Relaxed structures: Mo3B2

The amount of Y in Mo3B2 was varied, by putting it in place of one Mo atom (12-fold site) in cells of 40, 20 and 10 atoms. In each cell the atoms and the lattice relaxed.

Mo3B2 (P4/mbm), relaxed in HISS (our DFT code):
{"group": "P4/mbm", "cell": {"a": 5.958, "c": 3.125}, "sites": [["B", "4g", 0.112, 0.388, 0], ["Mo", "2a", 0, 0, 0], ["Mo", "4h", 0.1735, 0.6735, 0.5]]}

Y substituting for Mo (12-fold site) in Mo3B2 (P4/mbm), 4.17% Y, relaxed in r2SCAN (our DFT code):
{"group": "I4/m", "cell": {"a": 8.554, "c": 12.646}, "sites": [["B", "8h", 0.1356, 0.7506, 0.5], ["B", "8h", 0.1452, 0.7411, 0], ["B", "16i", 0.1377, 0.7511, 0.2492], ["Mo", "2b", 0, 0, 0.5], ["Mo", "4c", 0, 0.5, 0], ["Mo", "4d", 0, 0.5, 0.25], ["Mo", "4e", 0, 0, 0.2515], ["Mo", "16i", 0.0759, 0.2557, 0.1276], ["Mo", "16i", 0.0784, 0.2481, 0.3753], ["Y", "2a", 0, 0, 0]]}

Y substituting for Mo (12-fold site) in Mo3B2 (P4/mbm), 4.17% Y, relaxed in PBEsol (our DFT code):
{"group": "I4/m", "cell": {"a": 8.51, "c": 12.569}, "sites": [["B", "8h", 0.1351, 0.7506, 0.5], ["B", "8h", 0.144, 0.741, 0], ["B", "16i", 0.1368, 0.7509, 0.2493], ["Mo", "2b", 0, 0, 0.5], ["Mo", "4c", 0, 0.5, 0], ["Mo", "4d", 0, 0.5, 0.25], ["Mo", "4e", 0, 0, 0.2517], ["Mo", "16i", 0.0763, 0.255, 0.1273], ["Mo", "16i", 0.0782, 0.2483, 0.3752], ["Y", "2a", 0, 0, 0]]}

Y substituting for Mo (12-fold site) in Mo3B2 (P4/mbm), 4.17% Y, relaxed in r2SCAN+SOC (our DFT code):
{"group": "I4/m", "cell": {"a": 8.554, "c": 12.647}, "sites": [["B", "8h", 0.1356, 0.7506, 0.5], ["B", "8h", 0.1452, 0.7411, 0], ["B", "16i", 0.1377, 0.7511, 0.2492], ["Mo", "2b", 0, 0, 0.5], ["Mo", "4c", 0, 0.5, 0], ["Mo", "4d", 0, 0.5, 0.25], ["Mo", "4e", 0, 0, 0.2515], ["Mo", "16i", 0.076, 0.2557, 0.1277], ["Mo", "16i", 0.0785, 0.2481, 0.3753], ["Y", "2a", 0, 0, 0]]}

Y substituting for Mo (12-fold site) in Mo3B2 (P4/mbm), 4.17% Y, relaxed in HSE06 (our DFT code):
{"group": "I4/m", "cell": {"a": 8.511, "c": 12.582}, "sites": [["B", "8h", 0.1352, 0.7504, 0.5], ["B", "8h", 0.1447, 0.7412, 0], ["B", "16i", 0.1374, 0.7512, 0.2492], ["Mo", "2b", 0, 0, 0.5], ["Mo", "4c", 0, 0.5, 0], ["Mo", "4d", 0, 0.5, 0.25], ["Mo", "4e", 0, 0, 0.2514], ["Mo", "16i", 0.0752, 0.2561, 0.1277], ["Mo", "16i", 0.0788, 0.2478, 0.3754], ["Y", "2a", 0, 0, 0]]}

Y substituting for Mo (12-fold site) in Mo3B2 (P4/mbm), 8.33% Y, relaxed in r2SCAN (our DFT code):
{"group": "I4/m", "cell": {"a": 8.608, "c": 6.351}, "sites": [["B", "8h", 0.1356, 0.7527, 0.5], ["B", "8h", 0.146, 0.7419, 0], ["Mo", "2b", 0, 0, 0.5], ["Mo", "4c", 0, 0.5, 0], ["Mo", "16i", 0.0775, 0.2536, 0.2529], ["Y", "2a", 0, 0, 0]]}

Y substituting for Mo (12-fold site) in Mo3B2 (P4/mbm), 8.33% Y, relaxed in PBEsol (our DFT code):
{"group": "I4/m", "cell": {"a": 8.56, "c": 6.309}, "sites": [["B", "8h", 0.1352, 0.2475, 0.5], ["B", "8h", 0.1446, 0.2585, 0], ["Mo", "2b", 0, 0, 0.5], ["Mo", "4c", 0, 0.5, 0], ["Mo", "16i", 0.0773, 0.7468, 0.2523], ["Y", "2a", 0, 0, 0]]}

Y substituting for Mo (12-fold site) in Mo3B2 (P4/mbm), 8.33% Y, relaxed in r2SCAN+SOC (our DFT code):
{"group": "I4/m", "cell": {"a": 8.608, "c": 6.352}, "sites": [["B", "8h", 0.1356, 0.7527, 0.5], ["B", "8h", 0.146, 0.7419, 0], ["Mo", "2b", 0, 0, 0.5], ["Mo", "4c", 0, 0.5, 0], ["Mo", "16i", 0.0775, 0.2536, 0.253], ["Y", "2a", 0, 0, 0]]}

Y substituting for Mo (12-fold site) in Mo3B2 (P4/mbm), 8.33% Y, relaxed in HSE06 (our DFT code):
{"group": "I4/m", "cell": {"a": 8.564, "c": 6.323}, "sites": [["B", "8h", 0.135, 0.2471, 0.5], ["B", "8h", 0.1459, 0.2576, 0], ["Mo", "2b", 0, 0, 0.5], ["Mo", "4c", 0, 0.5, 0], ["Mo", "16i", 0.0773, 0.7462, 0.2531], ["Y", "2a", 0, 0, 0]]}

Y substituting for Mo (12-fold site) in Mo3B2 (P4/mbm), 16.7% Y, relaxed in r2SCAN (our DFT code):
{"group": "P4/m", "cell": {"a": 6.18, "c": 3.195}, "sites": [["B", "4j", 0.1132, 0.4006, 0], ["Mo", "1c", 0.5, 0.5, 0], ["Mo", "4k", 0.1808, 0.6641, 0.5], ["Y", "1a", 0, 0, 0]]}

Y substituting for Mo (12-fold site) in Mo3B2 (P4/mbm), 16.7% Y, relaxed in PBEsol (our DFT code):
{"group": "P4/m", "cell": {"a": 6.142, "c": 3.169}, "sites": [["B", "4j", 0.1145, 0.3999, 0], ["Mo", "1c", 0.5, 0.5, 0], ["Mo", "4k", 0.1801, 0.665, 0.5], ["Y", "1a", 0, 0, 0]]}

Y substituting for Mo (12-fold site) in Mo3B2 (P4/mbm), 16.7% Y, relaxed in LDA (VASP):
{"group": "P4/m", "cell": {"a": 6.108, "c": 3.151}, "sites": [["B", "4j", 0.1141, 0.4004, 0], ["Mo", "1c", 0.5, 0.5, 0], ["Mo", "4k", 0.1802, 0.6659, 0.5], ["Y", "1a", 0, 0, 0]]}

Y substituting for Mo (12-fold site) in Mo3B2 (P4/mbm), 16.7% Y, relaxed in r2SCAN+SOC (our DFT code):
{"group": "P4/m", "cell": {"a": 6.181, "c": 3.195}, "sites": [["B", "4j", 0.1132, 0.4005, 0], ["Mo", "1c", 0.5, 0.5, 0], ["Mo", "4k", 0.1806, 0.664, 0.5], ["Y", "1a", 0, 0, 0]]}

Y substituting for Mo (12-fold site) in Mo3B2 (P4/mbm), 16.7% Y, relaxed in HSE06 (our DFT code):
{"group": "P4/m", "cell": {"a": 6.15, "c": 3.181}, "sites": [["B", "4j", 0.1132, 0.3999, 0], ["Mo", "1c", 0.5, 0.5, 0], ["Mo", "4k", 0.1816, 0.6639, 0.5], ["Y", "1a", 0, 0, 0]]}

Y substituting for Mo (12-fold site) in Mo3B2 (P4/mbm), 16.7% Y, relaxed in HISS (our DFT code):
{"group": "P4/m", "cell": {"a": 6.131, "c": 3.176}, "sites": [["B", "4j", 0.1123, 0.3998, 0], ["Mo", "1c", 0.5, 0.5, 0], ["Mo", "4k", 0.1821, 0.6637, 0.5], ["Y", "1a", 0, 0, 0]]}
